Tetragonal BaTm2MnO5 from first principles

The starting structure is that of BaLa2ZnO5 (I4/mcm), with La replaced by Tm, and Zn replaced by Mn.

Method
VASP relaxed the atoms and the lattice in PBE+U, with PBE PAW potentials (O, Mn_pv, Ba_sv_GW, Tm_3), a 520 eV cutoff, Gaussian smearing of 0.05 eV, U = 3.9 eV on Mn d and 5×5×5 k-points along the computed cell's own vectors. r2SCAN was run once at that geometry, with no U, from the same starting spins. The spins are collinear and spin–orbit coupling is left out, so no moment has an orbital part. An atom's moment is the part within a sphere round it, so the atoms' moments needn't add up to the cell's. In a test, such moments on V to Ni lay typically 0.2 to 0.4 μB from measured ordered moments. In a test, a search of spin orders like the one below ended with antiparallel spins for three in four known antiferromagnets, and with parallel ones for seven in eight ferromagnets.

Computing times, on virtual CPUs of a shared Intel Xeon server
Method | k-points | Work | Runs | Total CPU time
PBE+U (VASP) | 5×5×5 | 1 cell of 18 atoms, relaxed | 5 | 75 min
r2SCAN (VASP) | 5×5×5 | 1 cell of 18 atoms, fixed geometry | 1 | 44 min
A total includes any relaxation, mostly from another method's geometry, and further runs for band edges, spin states, other properties or references, whose cells and meshes can differ.

The 4f electrons of Tm are frozen in the core, as in Tm³⁺, so no computed moment includes theirs. By Hund's rules the free ion has 7 μB, from spin and orbit together, and a crystal's field can lower that. The PBE+U formation energy is against the pure elements, each relaxed by the same method but with no U on Mn. It includes the fitted corrections of Wang et al. (2021) that the Materials Project uses: −0.687 eV for each O and −1.668 eV for each Mn. In a test on known compounds, such values lay typically 0.05 eV per atom from measured enthalpies, and over 0.18 in one case of ten. It doesn't show whether the crystal is stable against other compounds.

Structure
The crystal is tetragonal (I4/mcm). Its 18-atom cell in fractional coordinates:
a, b, c = 7.453, 7.453, 7.453 Å; α, β, γ = 128.12°, 128.12°, 76.42°
O 0.2712 0.7712 0.7957
O 0.0245 0.5245 0.7957
O 0.7288 0.2288 0.2043
O 0.2288 0.0245 0.5
O 0.5245 0.7288 0.5
O 0.7712 0.9755 0.5
O 0.4755 0.2712 0.5
O 0.9755 0.4755 0.2043
O 0 0 0
O 0.5 0.5 0
Mn 0.25 0.75 0.5
Mn 0.75 0.25 0.5
Ba 0.75 0.75 0
Ba 0.25 0.25 0
Tm 0.3236 0.8236 0.1472
Tm 0.8236 0.6764 0.5
Tm 0.1764 0.3236 0.5
Tm 0.6764 0.1764 0.8528

Spin moments in μB, without the 4f electrons of Tm, in the same order of atoms:
PBE+U: 0.03 −0.03 −0.03 0.03 0.03 −0.03 −0.03 0.03 0.00 0.00 4.44 −4.44 0.00 0.00 0.00 0.00 0.00 0.00
r2SCAN: 0.06 −0.06 −0.06 0.06 0.06 −0.06 −0.06 0.06 0.00 0.00 4.29 −4.29 0.00 0.00 0.00 0.00 0.00 0.00

Results
Net spin moment of the 18-atom cell, without the 4f electrons of Tm: PBE+U gives 0.00 μB, r2SCAN gives 0.00 μB
Formation energy: PBE+U gives −3.276 eV/atom
Volume: PBE+U gives 13.83 Å³ per atom

In PBE+U the state given has antiparallel spins that cancel, and a gap at the computed k-points. Its spins started with sizes of 5 μB on Mn. The crystal was first relaxed from a start with parallel spins, and one other pattern of signs was then tried at that geometry. That lay 12 meV per atom of Mn below the first state, so it was relaxed in its turn and is the one given. The first had parallel spins, with a net moment of 10.00 μB for this cell. An order that wasn't tried may lie lower. The relaxation kept the symmetry of the atoms and their starting spins. Any distortions of under 0.02 Å were then averaged out.